Relaxed structures: BaAg2GeSe4

In BaAg2GeSe4, a fraction x of the Ag atoms was replaced by Li. Every composition used one cell of 8 atoms with 2 of these sites, and the atoms and the lattice relaxed.

BaAg2GeSe4 (I222), relaxed in PBEsol:
{"group": "I222", "cell": {"a": 6.98, "b": 7.224, "c": 8.205}, "sites": [["Ag", "4j", 0, 0.5, 0.1826], ["Ba", "2a", 0, 0, 0], ["Ge", "2c", 0, 0, 0.5], ["Se", "8k", 0.1946, 0.1933, 0.6652]]}

BaAg2GeSe4 (I222), relaxed in r2SCAN+D3(BJ)-ATM:
{"group": "I222", "cell": {"a": 7.048, "b": 7.305, "c": 8.245}, "sites": [["Ag", "4j", 0, 0.5, 0.1857], ["Ba", "2a", 0, 0, 0], ["Ge", "2c", 0, 0, 0.5], ["Se", "8k", 0.1927, 0.1909, 0.6622]]}

BaLiAgGeSe4 (I-4), relaxed in r2SCAN+D3(BJ)-ATM:
{"group": "I-4", "cell": {"a": 7.041, "c": 8.341}, "sites": [["Ag", "2d", 0, 0.5, 0.75], ["Ba", "2a", 0, 0, 0], ["Ge", "2b", 0, 0, 0.5], ["Li", "2c", 0, 0.5, 0.25], ["Se", "8g", 0.1878, 0.7998, 0.3388]]}

BaLi2GeSe4 (I-42m), relaxed in r2SCAN+D3(BJ)-ATM:
{"group": "I-42m", "cell": {"a": 6.977, "c": 8.347}, "sites": [["Ba", "2a", 0, 0, 0], ["Ge", "2b", 0, 0, 0.5], ["Li", "4d", 0, 0.5, 0.25], ["Se", "8i", 0.1951, 0.1951, 0.6627]]}
